Relaxed structures: MnFe6Pt2Pd

A uniaxial stress strained MnFe6Pt2Pd along [001]. Positive strain is tensile. The atoms and the rest of the lattice relaxed, so that the only stress is the imposed one.

MnFe6Pt2Pd (P4mm), -0.5% uniaxial strain along [001], spin-polarized, relaxed in PBEsol (VASP):
{"group": "P4mm", "cell": {"a": 2.712, "c": 16.734}, "sites": [["Fe", "1a", 0, 0, 0.0741], ["Fe", "1a", 0, 0, 0.2909], ["Fe", "1a", 0, 0, 0.5096], ["Fe", "1a", 0, 0, 0.7279], ["Fe", "1a", 0, 0, 0.899], ["Fe", "1b", 0.5, 0.5, 0.9848], ["Mn", "1b", 0.5, 0.5, 0.813], ["Pd", "1b", 0.5, 0.5, 0.1805], ["Pt", "1b", 0.5, 0.5, 0.4], ["Pt", "1b", 0.5, 0.5, 0.6203]]}

MnFe6Pt2Pd (P4mm), +0.5% uniaxial strain along [001], spin-polarized, relaxed in PBEsol (VASP):
{"group": "P4mm", "cell": {"a": 2.7, "c": 16.902}, "sites": [["Fe", "1a", 0, 0, 0.0744], ["Fe", "1a", 0, 0, 0.2912], ["Fe", "1a", 0, 0, 0.5094], ["Fe", "1a", 0, 0, 0.7275], ["Fe", "1a", 0, 0, 0.8989], ["Fe", "1b", 0.5, 0.5, 0.9847], ["Mn", "1b", 0.5, 0.5, 0.8132], ["Pd", "1b", 0.5, 0.5, 0.1809], ["Pt", "1b", 0.5, 0.5, 0.4], ["Pt", "1b", 0.5, 0.5, 0.6199]]}

MnFe6Pt2Pd (P4mm), +1% uniaxial strain along [001], spin-polarized, relaxed in PBEsol (VASP):
{"group": "P4mm", "cell": {"a": 2.695, "c": 16.986}, "sites": [["Fe", "1a", 0, 0, 0.0746], ["Fe", "1a", 0, 0, 0.2912], ["Fe", "1a", 0, 0, 0.5092], ["Fe", "1a", 0, 0, 0.7272], ["Fe", "1a", 0, 0, 0.899], ["Fe", "1b", 0.5, 0.5, 0.9848], ["Mn", "1b", 0.5, 0.5, 0.8134], ["Pd", "1b", 0.5, 0.5, 0.1811], ["Pt", "1b", 0.5, 0.5, 0.3999], ["Pt", "1b", 0.5, 0.5, 0.6195]]}

MnFe6Pt2Pd (P4mm), +1% uniaxial strain along [001], other dimensions held, spin-polarized, relaxed in PBEsol (VASP):
{"group": "P4mm", "cell": {"a": 2.706, "c": 16.986}, "sites": [["Fe", "1a", 0, 0, 0.0742], ["Fe", "1a", 0, 0, 0.2913], ["Fe", "1a", 0, 0, 0.5096], ["Fe", "1a", 0, 0, 0.7276], ["Fe", "1a", 0, 0, 0.8985], ["Fe", "1b", 0.5, 0.5, 0.9844], ["Mn", "1b", 0.5, 0.5, 0.8132], ["Pd", "1b", 0.5, 0.5, 0.1808], ["Pt", "1b", 0.5, 0.5, 0.4002], ["Pt", "1b", 0.5, 0.5, 0.6202]]}
